Relaxed structures: Ca2Ni

Films of Ca2Ni with (010) faces were cut to different thicknesses. Each has the bulk's composition, and bare surfaces. The in-plane lattice was held at the bulk's, and all atoms relaxed.

The (010) surface of Ca2Ni (Pnma), 3.9 Å film, relaxed in r2SCAN:
12
Lattice="14.5663 0 0 0 5.9915 0 0 0 14.9735" pbc="T T F"
Ca 5.196 2.43 6.167
Ca 2.087 5.426 6.167
Ca 8.636 0.691 6.564
Ca 13.213 3.687 6.564
Ni 14.212 0.843 6.843
Ni 7.638 3.838 6.843
Ni 6.928 2.153 8.13
Ni 0.355 5.149 8.13
Ca 1.353 2.305 8.409
Ca 5.93 5.3 8.409
Ca 12.479 0.565 8.807
Ca 9.37 3.561 8.807

The (010) surface of Ca2Ni (Pnma), 3.9 Å film, relaxed in PBEsol:
12
Lattice="14.3278 0 0 0 5.8749 0 0 0 14.9735" pbc="T T F"
Ca 5.118 2.38 6.164
Ca 2.046 5.318 6.164
Ca 8.504 0.687 6.559
Ca 12.988 3.625 6.559
Ni 13.967 0.845 6.837
Ni 7.524 3.782 6.837
Ni 6.803 2.092 8.137
Ni 0.36 5.03 8.137
Ca 1.34 2.25 8.415
Ca 5.824 5.188 8.415
Ca 12.282 0.557 8.809
Ca 9.21 3.494 8.809

The (010) surface of Ca2Ni (Pnma), 5.9 Å film, relaxed in r2SCAN:
18
Lattice="14.5663 0 0 0 5.9915 0 0 0 16.9471" pbc="T T F"
Ca 5.004 2.973 5.651
Ca 2.279 5.969 5.651
Ca 7.441 0.449 6.688
Ca 14.408 3.445 6.688
Ni 0.338 0.544 7.334
Ni 6.945 3.54 7.334
Ca 12.394 0.508 8.474
Ni 5.643 2.02 8.474
Ca 2.59 2.173 8.474
Ca 9.455 3.504 8.474
Ni 1.64 5.016 8.474
Ca 4.694 5.168 8.474
Ni 0.338 0.544 9.613
Ni 6.945 3.54 9.613
Ca 7.441 0.449 10.259
Ca 14.408 3.445 10.259
Ca 5.004 2.973 11.296
Ca 2.279 5.969 11.296

The (010) surface of Ca2Ni (Pnma), 5.9 Å film, relaxed in PBEsol:
18
Lattice="14.3278 0 0 0 5.8749 0 0 0 16.9471" pbc="T T F"
Ca 4.913 2.884 5.695
Ca 2.25 5.821 5.695
Ca 7.363 0.465 6.712
Ca 14.129 3.403 6.712
Ni 0.295 0.545 7.328
Ni 6.869 3.482 7.328
Ca 12.148 0.523 8.474
Ni 5.545 1.971 8.474
Ca 2.523 2.105 8.474
Ca 9.344 3.461 8.474
Ni 1.619 4.909 8.474
Ca 4.641 5.043 8.474
Ni 0.295 0.545 9.62
Ni 6.869 3.482 9.62
Ca 7.363 0.465 10.235
Ca 14.129 3.403 10.235
Ca 4.913 2.884 11.252
Ca 2.25 5.821 11.252

The (010) surface of Ca2Ni (Pnma), 7.9 Å film, relaxed in r2SCAN:
24
Lattice="14.5663 0 0 0 5.9915 0 0 0 18.9206" pbc="T T F"
Ca 8.59 0.854 6.464
Ca 5.104 2.416 6.475
Ca 13.26 3.85 6.464
Ca 2.179 5.412 6.475
Ni 14.245 0.683 6.727
Ni 7.605 3.679 6.727
Ca 1.241 2.255 8.456
Ni 7.098 2.361 8.471
Ca 6.042 5.251 8.456
Ni 0.185 5.357 8.471
Ca 12.2 0.772 8.573
Ca 9.65 3.768 8.573
Ca 4.917 2.224 10.347
Ca 2.367 5.219 10.347
Ni 14.381 0.635 10.45
Ni 7.468 3.63 10.45
Ca 8.524 0.741 10.465
Ca 13.325 3.736 10.465
Ni 6.961 2.313 12.194
Ni 0.322 5.308 12.194
Ca 12.387 0.58 12.446
Ca 9.462 3.575 12.446
Ca 1.307 2.141 12.457
Ca 5.977 5.137 12.457

The (010) surface of Ca2Ni (Pnma), 7.9 Å film, relaxed in PBEsol:
24
Lattice="14.3278 0 0 0 5.8749 0 0 0 18.9206" pbc="T T F"
Ca 8.462 0.819 6.492
Ca 5.035 2.371 6.486
Ca 13.03 3.757 6.492
Ca 2.129 5.309 6.486
Ni 13.987 0.712 6.75
Ni 7.505 3.649 6.75
Ca 1.223 2.222 8.462
Ni 6.976 2.281 8.472
Ni 0.188 5.219 8.472
Ca 5.941 5.159 8.462
Ca 11.994 0.75 8.6
Ca 9.498 3.687 8.6
Ca 4.83 2.187 10.321
Ca 2.334 5.125 10.321
Ni 14.14 0.656 10.449
Ni 7.352 3.594 10.449
Ca 8.387 0.716 10.458
Ca 13.105 3.653 10.458
Ni 6.823 2.226 12.171
Ni 0.341 5.163 12.171
Ca 12.199 0.566 12.435
Ca 1.298 2.118 12.429
Ca 9.293 3.504 12.435
Ca 5.866 5.056 12.429

The (010) surface of Ca2Ni (Pnma), 9.9 Å film, relaxed in r2SCAN:
30
Lattice="14.5663 0 0 0 5.9915 0 0 0 20.8942" pbc="T T F"
Ca 8.518 0.819 6.382
Ca 13.332 3.814 6.382
Ca 5.061 2.377 6.474
Ca 2.222 5.373 6.474
Ni 14.321 0.642 6.705
Ni 7.529 3.638 6.705
Ni 7.087 2.274 8.444
Ni 0.196 5.27 8.444
Ca 12.227 0.755 8.486
Ca 1.226 2.217 8.469
Ca 9.622 3.751 8.486
Ca 6.057 5.213 8.469
Ni 14.382 0.44 10.447
Ca 8.614 0.795 10.447
Ca 4.943 2.217 10.447
Ni 7.468 3.436 10.447
Ca 13.236 3.791 10.447
Ca 2.34 5.213 10.447
Ca 12.227 0.755 12.408
Ca 1.226 2.217 12.426
Ni 7.087 2.274 12.45
Ca 9.622 3.751 12.408
Ca 6.057 5.213 12.426
Ni 0.196 5.27 12.45
Ni 14.321 0.642 14.189
Ni 7.529 3.638 14.189
Ca 5.061 2.377 14.42
Ca 2.222 5.373 14.42
Ca 8.518 0.819 14.512
Ca 13.332 3.814 14.512

The (010) surface of Ca2Ni (Pnma), 9.9 Å film, relaxed in PBEsol:
30
Lattice="14.3278 0 0 0 5.8749 0 0 0 20.8942" pbc="T T F"
Ca 8.373 0.776 6.422
Ca 13.119 3.713 6.422
Ca 4.987 2.332 6.494
Ca 2.177 5.27 6.494
Ni 14.072 0.673 6.73
Ni 7.42 3.61 6.73
Ca 12.024 0.731 8.514
Ca 1.223 2.179 8.49
Ni 6.956 2.201 8.454
Ca 9.468 3.668 8.514
Ni 0.208 5.139 8.454
Ca 5.941 5.116 8.49
Ni 14.131 0.484 10.447
Ca 8.451 0.759 10.447
Ca 4.869 2.174 10.447
Ni 7.361 3.421 10.447
Ca 13.041 3.696 10.447
Ca 2.295 5.111 10.447
Ca 12.024 0.731 12.38
Ca 1.223 2.179 12.405
Ni 6.956 2.201 12.44
Ca 9.468 3.668 12.38
Ni 0.208 5.139 12.44
Ca 5.941 5.116 12.405
Ni 14.072 0.673 14.164
Ni 7.42 3.61 14.164
Ca 4.987 2.332 14.4
Ca 2.177 5.27 14.4
Ca 8.373 0.776 14.473
Ca 13.119 3.713 14.473
